Relaxed structures: HfNbSn

Films of HfNbSn with (100) faces were cut to different thicknesses. Each has the bulk's composition, and bare surfaces. Indices refer to the conventional cell of the ordered crystal (I4/mmm). The in-plane lattice was held at the bulk's, and all atoms relaxed.

The (100) surface of HfNbSn (I4/mmm), 4.0 Å film, relaxed in r2SCAN:
12
Lattice="15.2553 0 0 0 4.0531 0 0 0 15.0073" pbc="T T F"
Sn 2.274 2.027 6.072
Sn 12.981 2.027 6.072
Nb 0 0 6.302
Nb 7.628 0 6.898
Hf 5.255 2.027 6.883
Hf 10 2.027 6.883
Hf 2.372 0 8.125
Hf 12.883 0 8.125
Nb 0 2.027 8.11
Nb 7.628 2.027 8.706
Sn 5.354 0 8.935
Sn 9.902 0 8.935

The (100) surface of HfNbSn (I4/mmm), 4.0 Å film, relaxed in PBEsol:
12
Lattice="15.1564 0 0 0 4.0147 0 0 0 15.0073" pbc="T T F"
Sn 2.261 2.007 6.053
Sn 12.895 2.007 6.053
Nb 0 0 6.268
Nb 7.578 0 6.928
Hf 5.264 2.007 6.889
Hf 9.893 2.007 6.889
Hf 2.314 0 8.118
Hf 12.842 0 8.118
Nb 0 2.007 8.079
Nb 7.578 2.007 8.739
Sn 5.317 0 8.954
Sn 9.839 0 8.954

The (100) surface of HfNbSn (I4/mmm), 6.0 Å film, relaxed in r2SCAN:
18
Lattice="15.2553 0 0 0 4.0531 0 0 0 17.0147" pbc="T T F"
Sn 2.196 2.027 6.324
Sn 13.059 2.027 6.324
Nb 7.628 0 6.519
Hf 5.323 2.027 6.494
Hf 9.932 2.027 6.494
Nb 0 0 6.757
Hf 2.551 0 8.507
Sn 5.45 0 8.507
Sn 9.805 0 8.507
Hf 12.704 0 8.507
Nb 0 2.027 8.507
Nb 7.628 2.027 8.507
Nb 0 0 10.257
Nb 7.628 0 10.495
Hf 5.323 2.027 10.521
Hf 9.932 2.027 10.521
Sn 2.196 2.027 10.691
Sn 13.059 2.027 10.691

The (100) surface of HfNbSn (I4/mmm), 6.0 Å film, relaxed in PBEsol:
18
Lattice="15.1564 0 0 0 4.0147 0 0 0 17.0147" pbc="T T F"
Sn 2.186 2.007 6.333
Sn 12.97 2.007 6.333
Nb 7.578 0 6.547
Hf 5.329 2.007 6.489
Hf 9.828 2.007 6.489
Nb 0 0 6.78
Hf 2.53 0 8.507
Sn 5.404 0 8.507
Sn 9.752 0 8.507
Hf 12.627 0 8.507
Nb 0 2.007 8.507
Nb 7.578 2.007 8.507
Nb 0 0 10.234
Nb 7.578 0 10.468
Hf 5.329 2.007 10.526
Hf 9.828 2.007 10.526
Sn 2.186 2.007 10.682
Sn 12.97 2.007 10.682
